Relaxed structures: HfSn3O8

Biaxial strain was applied to HfSn3O8 in the (001) plane. Positive strain is tensile. Indices refer to the conventional cell of the ordered crystal (P2/m). On the tetragonal axes of the simpler crystal in which Sn and Hf aren't told apart, (001) is of the type {100}. The atoms and the rest of the lattice relaxed, so that the only stress is the imposed one.

HfSn3O8 (P2/m), -1.2% biaxial strain in the (001) plane, relaxed in PBEsol (VASP):
{"group": "P2/m", "cell": {"a": 4.733, "b": 3.167, "c": 9.73, "beta": 90.18}, "sites": [["Hf", "1h", 0.5, 0.5, 0.5], ["O", "2m", 0.2996, 0, 0.4056], ["O", "2m", 0.3008, 0, 0.905], ["O", "2n", 0.2004, 0.5, 0.6558], ["O", "2n", 0.2008, 0.5, 0.1545], ["Sn", "1e", 0.5, 0.5, 0], ["Sn", "2m", 0.0014, 0, 0.2492]]}

HfSn3O8 (P2/m), +1.2% biaxial strain in the (001) plane, relaxed in PBEsol (VASP):
{"group": "P2/m", "cell": {"a": 4.848, "b": 3.244, "c": 9.429, "beta": 90.25}, "sites": [["Hf", "1h", 0.5, 0.5, 0.5], ["O", "2m", 0.3091, 0, 0.4025], ["O", "2m", 0.3107, 0, 0.9009], ["O", "2n", 0.1907, 0.5, 0.6523], ["O", "2n", 0.1913, 0.5, 0.1505], ["Sn", "1e", 0.5, 0.5, 0], ["Sn", "2m", 0.0017, 0, 0.2491]]}

HfSn3O8 (P2/m), +2.4% biaxial strain in the (001) plane, relaxed in PBEsol (VASP):
{"group": "P2/m", "cell": {"a": 4.906, "b": 3.283, "c": 9.282, "beta": 90.29}, "sites": [["Hf", "1h", 0.5, 0.5, 0.5], ["O", "2m", 0.3115, 0, 0.402], ["O", "2m", 0.3124, 0, 0.9003], ["O", "2n", 0.1884, 0.5, 0.6515], ["O", "2n", 0.1899, 0.5, 0.1499], ["Sn", "1e", 0.5, 0.5, 0], ["Sn", "2m", 0.0019, 0, 0.2491]]}

HfSn3O8 (P2/m), +2.4% biaxial strain in the (001) plane, other dimensions held, relaxed in PBEsol (VASP):
{"group": "P2/m", "cell": {"a": 4.906, "b": 3.283, "c": 9.578, "beta": 90.22}, "sites": [["Hf", "1h", 0.5, 0.5, 0.5], ["O", "2m", 0.3093, 0, 0.4038], ["O", "2m", 0.3097, 0, 0.9022], ["O", "2n", 0.1916, 0.5, 0.6528], ["O", "2n", 0.1922, 0.5, 0.1521], ["Sn", "1e", 0.5, 0.5, 0], ["Sn", "2m", 0.0018, 0, 0.2495]]}
